Relaxed structures: Sc6PtSe2

One point defect at a time was put into Sc6PtSe2: Sc vacancy (11-fold site); Pt-on-Sc antisite (4-fold site); Se interstitial. The perfect cell has 27 atoms. Its lattice was held, and the atoms relaxed.

A neutral Sc vacancy (11-fold site) in Sc6PtSe2 (P-62m), 27-atom cell, relaxed in r2SCAN:
26
Lattice="7.5143 0 3.7179 -3.7572 6.5076 3.7179 -3.7572 -6.5076 3.7179" pbc="T T T"
Sc -0.878 -1.551 1.598
Sc 1.782 -0.015 1.598
Sc -0.996 1.726 1.814
Sc 1.458 -2.525 3.463
Sc -2.148 -3.85 3.69
Sc 4.409 -0.065 3.69
Sc -2.847 -0.041 3.715
Sc 1.459 2.445 3.715
Pt 0.077 -0.133 3.778
Sc -2.185 3.785 3.836
Se -0.18 -4.442 5.571
Se -3.578 -2.216 5.626
Se 3.937 -2.065 5.571
Sc -5.55 -0.125 5.559
Sc -0.915 1.584 5.551
Se 3.708 1.991 5.626
Se -3.764 2.174 5.565
Se -0.001 4.347 5.565
Sc 2.883 4.744 5.559
Sc 2.53 -4.382 5.697
Sc -0.79 -1.687 5.824
Sc 1.856 -0.16 5.824
Pt 3.598 -6.232 7.199
Sc -2.974 -0.041 7.474
Sc 1.523 2.555 7.474
Pt -0.165 0.286 7.689

A neutral Sc vacancy (11-fold site) in Sc6PtSe2 (P-62m), 27-atom cell, relaxed in PBEsol:
26
Lattice="7.4508 0 3.6532 -3.7254 6.4526 3.6532 -3.7254 -6.4526 3.6532" pbc="T T T"
Sc -0.88 -1.574 1.611
Sc 1.803 -0.025 1.611
Sc -1.001 1.734 1.779
Sc 1.485 -2.571 3.425
Sc -2.136 -3.799 3.619
Sc -2.86 -0.038 3.649
Sc 4.358 -0.05 3.619
Sc 1.463 2.458 3.649
Pt 0.073 -0.127 3.691
Sc -2.168 3.756 3.765
Sc -0.918 1.59 5.421
Se -0.167 -4.39 5.458
Se -3.546 -2.188 5.534
Se 3.886 -2.051 5.458
Sc -5.495 -0.121 5.453
Se 3.668 1.977 5.534
Se -3.734 2.142 5.459
Se 0.012 4.305 5.459
Sc 2.852 4.698 5.453
Sc 2.513 -4.352 5.659
Sc -0.792 -1.67 5.697
Sc 1.843 -0.149 5.697
Pt 3.604 -6.242 7.099
Sc -2.958 -0.023 7.34
Sc 1.5 2.55 7.34
Pt -0.175 0.302 7.559

A neutral Pt-on-Sc antisite (4-fold site) in Sc6PtSe2 (P-62m), 27-atom cell, relaxed in r2SCAN:
27
Lattice="7.5143 0 3.7179 -3.7572 6.5076 3.7179 -3.7572 -6.5076 3.7179" pbc="T T T"
Sc -0.879 -1.587 1.671
Sc 1.814 -0.032 1.671
Pt -0.977 1.691 2.441
Sc 1.505 -2.606 3.518
Sc -2.183 3.781 3.616
Sc -2.324 -3.821 3.659
Sc -2.804 0.128 3.684
Sc 4.471 0.102 3.659
Sc 1.292 2.492 3.684
Pt 0.188 -0.326 3.817
Se -0.08 -4.403 5.508
Se 3.853 -2.132 5.508
Se -3.62 -1.93 5.486
Se -3.799 2.152 5.546
Se 3.482 2.17 5.486
Se 0.036 4.366 5.546
Sc -0.924 1.601 5.627
Sc -0.918 -1.742 5.668
Sc 1.968 -0.076 5.668
Sc -5.693 -0.02 5.681
Sc 2.864 4.92 5.681
Pt 0.065 -0.113 7.436
Sc -3.048 0.02 7.39
Sc 1.506 2.65 7.39
Pt 3.498 -6.059 7.454
Sc 1.713 -2.966 7.865
Sc -1.005 1.74 9.061

A neutral Pt-on-Sc antisite (4-fold site) in Sc6PtSe2 (P-62m), 27-atom cell, relaxed in PBEsol:
27
Lattice="7.4508 0 3.6532 -3.7254 6.4526 3.6532 -3.7254 -6.4526 3.6532" pbc="T T T"
Sc -0.889 -1.586 1.693
Sc 1.818 -0.023 1.693
Pt -0.966 1.673 2.274
Sc 1.492 -2.584 3.514
Sc -2.165 3.751 3.535
Sc -2.32 -3.808 3.633
Sc -2.817 0.122 3.599
Sc 4.458 0.105 3.633
Sc 1.303 2.501 3.599
Pt 0.151 -0.261 3.768
Se -0.057 -4.356 5.445
Se 3.801 -2.129 5.445
Se -3.613 -1.952 5.412
Se 3.497 2.153 5.412
Sc -5.596 -0.026 5.526
Sc -0.943 1.634 5.505
Se -3.76 2.151 5.462
Se 0.017 4.331 5.462
Sc 2.82 4.833 5.526
Sc -0.921 -1.737 5.576
Sc 1.965 -0.071 5.576
Pt 3.554 -6.157 7.274
Pt 0.029 -0.05 7.302
Sc -3.026 0.017 7.289
Sc 1.499 2.629 7.289
Sc 1.677 -2.905 7.618
Sc -1.007 1.745 8.936

A neutral Se interstitial in Sc6PtSe2 (P-62m), 27-atom cell, relaxed in r2SCAN:
28
Lattice="7.5143 0 3.7179 -3.7572 6.5076 3.7179 -3.7572 -6.5076 3.7179" pbc="T T T"
Sc -0.91 -1.705 1.984
Sc -0.91 1.647 1.983
Sc 1.892 -0.029 2.42
Sc -2.292 -3.977 3.692
Sc -2.988 -0.029 3.736
Pt 7.145 -0.03 3.75
Sc -2.29 3.921 3.692
Sc 1.555 -2.707 3.788
Sc 4.552 -0.028 3.766
Sc 1.554 2.65 3.788
Pt -0.232 -0.027 3.857
Se -3.689 -2.273 5.463
Se -3.688 2.216 5.463
Se 3.815 -2.247 5.577
Sc -0.919 -1.852 5.556
Sc 1.935 -0.028 5.583
Sc -0.919 1.795 5.557
Se 3.815 2.19 5.577
Se 0.148 -4.371 5.697
Se 0.148 4.314 5.696
Pt -0.224 -0.029 7.279
Sc 1.602 -2.717 7.392
Se -5.411 -0.028 7.431
Sc -2.911 -0.029 7.351
Sc 1.603 2.662 7.392
Sc 1.913 -0.028 8.721
Sc -0.871 -1.671 9.193
Sc -0.871 1.613 9.193

A neutral Se interstitial in Sc6PtSe2 (P-62m), 27-atom cell, relaxed in PBEsol:
28
Lattice="7.4508 0 3.6532 -3.7254 6.4526 3.6532 -3.7254 -6.4526 3.6532" pbc="T T T"
Sc -0.918 -1.688 1.957
Sc -0.918 1.632 1.956
Sc 1.911 -0.028 2.39
Sc -2.258 -3.931 3.62
Sc -2.258 3.875 3.619
Sc 1.537 -2.696 3.729
Sc -2.963 -0.028 3.675
Sc 4.515 -0.028 3.698
Pt 7.113 -0.029 3.687
Sc 1.536 2.639 3.728
Pt -0.174 -0.028 3.818
Se -3.679 -2.255 5.371
Se -3.679 2.198 5.371
Se 3.775 -2.226 5.481
Sc -0.953 -1.853 5.458
Sc 1.955 -0.028 5.486
Sc -0.953 1.797 5.458
Se 3.775 2.17 5.481
Se 0.125 -4.344 5.595
Se 0.126 4.288 5.594
Pt -0.179 -0.028 7.121
Sc -2.892 -0.028 7.226
Sc 1.59 -2.715 7.268
Se -5.363 -0.028 7.297
Sc 1.59 2.66 7.268
Sc 1.924 -0.028 8.55
Sc -0.877 -1.655 9.027
Sc -0.877 1.599 9.028
